Computed properties of HfZr2Hg3 (I4/mmm)

HfZr2Hg3 was built from HfZr2Zn3 (P4/mmm) by rearranging the Zr and Hf atoms into a pattern of space group I4/mmm, then replacing Zn by Hg.

Structure relaxed by r2SCAN in the program VASP. Also run on that structure: optPBE-vdW (VASP). Relaxed separately: PBEsol (GPAW).

Computing times, on virtual CPUs of a shared Intel Xeon server
Method | k-points | One run
r2SCAN (VASP) | 7×7×7 | not given
r2SCAN (GPAW) | 7×7×7 | 22 min on 8 CPUs
PBEsol (GPAW) | 7×7×7 | 6.2 min on 8 CPUs
optPBE-vdW (VASP) | 7×7×7 | not given
One run is the wall time to compute the 12-atom cell from scratch, at fixed geometry with those k-points, plus any analysis of its bands, orbitals and charges, which differs between methods.

optPBE-vdW is a nonlocal van der Waals functional whose exchange was fitted to molecular dimers. The density of states is a broadened average over interpolated bands, and can be 20% or more from the value at the Fermi level itself. A review of the runs doubts the density of states, as the average over energy may be far from the value at the Fermi level itself, and can even change the other way.

Method | Formation energy (eV/atom) | Volume per atom (Å³) | Density of states within 0.4 eV of E_F (states/eV per atom)
r2SCAN | −0.150 | 21.24 | 0.67
PBEsol | −0.225 | 20.73 | 0.77
optPBE-vdW | n/a | n/a | 0.80

It has no band gap in r2SCAN, and the states at the Fermi level are mainly Zr d and Hf d. The machine-learned potential PET-OMAD-S has no result, as it relaxes the crystal to another structure.

data_HfZr2Hg3
_symmetry_space_group_name_H-M 'I4/mmm'
_symmetry_Int_Tables_number 139
_cell_length_a 4.928
_cell_length_b 4.928
_cell_length_c 20.988
_cell_angle_alpha 90
_cell_angle_beta 90
_cell_angle_gamma 90
loop_
_atom_site_label
_atom_site_fract_x
_atom_site_fract_y
_atom_site_fract_z
Hg1 0 0.5 0.0847
Hg2 0 0.5 0.25
Zr1 0 0 0
Zr2 0 0 0.5
Zr3 0 0 0.1679
Hf1 0 0 0.3338